Relaxed structures: HfAuAl

One point defect at a time was put into HfAuAl: Au vacancy; Hf interstitial. The perfect cell has 48 atoms. Its lattice was held, and the atoms relaxed.

HfAuAl (F-43m), relaxed in r2SCAN+D3(BJ)-ATM:
{"group": "F-43m", "cell": {"a": 6.234}, "sites": [["Al", "4b", 0, 0, 0.5], ["Au", "4d", 0.25, 0.25, 0.75], ["Hf", "4a", 0, 0, 0]]}

A neutral Au vacancy in HfAuAl (F-43m), 48-atom cell, relaxed in r2SCAN:
{"group": "I-43m", "cell": {"a": 12.5}, "sites": [["Al", "8c", 0.1284, 0.1284, 0.1284], ["Al", "24g", 0.1255, 0.1255, 0.6291], ["Au", "6b", 0, 0, 0.5], ["Au", "24g", 0.0008, 0.2481, 0.7519], ["Hf", "8c", 0.1086, 0.1086, 0.8914], ["Hf", "24g", 0.1234, 0.375, 0.625]]}

A neutral Au vacancy in HfAuAl (F-43m), 48-atom cell, relaxed in PBEsol:
{"group": "I-43m", "cell": {"a": 12.44}, "sites": [["Al", "8c", 0.128, 0.128, 0.128], ["Al", "24g", 0.1258, 0.1258, 0.6288], ["Au", "6b", 0, 0, 0.5], ["Au", "24g", 0.001, 0.248, 0.752], ["Hf", "8c", 0.1091, 0.1091, 0.8909], ["Hf", "24g", 0.1236, 0.375, 0.625]]}

A neutral Au vacancy in HfAuAl (F-43m), 48-atom cell, relaxed in r2SCAN+D3(BJ)-ATM:
{"group": "I-43m", "cell": {"a": 12.468}, "sites": [["Al", "8c", 0.1284, 0.1284, 0.1284], ["Al", "24g", 0.1255, 0.1255, 0.6291], ["Au", "6b", 0, 0, 0.5], ["Au", "24g", 0.0009, 0.248, 0.752], ["Hf", "8c", 0.1083, 0.1083, 0.8917], ["Hf", "24g", 0.1234, 0.375, 0.625]]}

A neutral Hf interstitial in HfAuAl (F-43m), 48-atom cell, spin-polarized, relaxed in r2SCAN:
{"group": "I-43m", "cell": {"a": 12.5}, "sites": [["Al", "8c", 0.1276, 0.1276, 0.8724], ["Al", "24g", 0.1239, 0.3747, 0.6253], ["Au", "8c", 0.2459, 0.2459, 0.7541], ["Au", "12d", 0, 0.25, 0.5], ["Au", "12e", 0, 0, 0.2504], ["Hf", "2a", 0, 0, 0], ["Hf", "8c", 0.1319, 0.1319, 0.1319], ["Hf", "24g", 0.124, 0.3758, 0.3758]]}

A neutral Hf interstitial in HfAuAl (F-43m), 48-atom cell, spin-polarized, relaxed in PBEsol:
{"group": "I-43m", "cell": {"a": 12.44}, "sites": [["Al", "8c", 0.1275, 0.1275, 0.8725], ["Al", "24g", 0.1239, 0.3746, 0.6254], ["Au", "8c", 0.246, 0.246, 0.754], ["Au", "12d", 0, 0.25, 0.5], ["Au", "12e", 0, 0, 0.25], ["Hf", "2a", 0, 0, 0], ["Hf", "8c", 0.1318, 0.1318, 0.1318], ["Hf", "24g", 0.1241, 0.3759, 0.3759]]}

A neutral Hf interstitial in HfAuAl (F-43m), 48-atom cell, spin-polarized, relaxed in r2SCAN+D3(BJ)-ATM:
{"group": "I-43m", "cell": {"a": 12.468}, "sites": [["Al", "8c", 0.1276, 0.1276, 0.8724], ["Al", "24g", 0.1239, 0.3747, 0.6253], ["Au", "8c", 0.2459, 0.2459, 0.7541], ["Au", "12d", 0, 0.25, 0.5], ["Au", "12e", 0, 0, 0.2504], ["Hf", "2a", 0, 0, 0], ["Hf", "8c", 0.1319, 0.1319, 0.1319], ["Hf", "24g", 0.124, 0.3758, 0.3758]]}
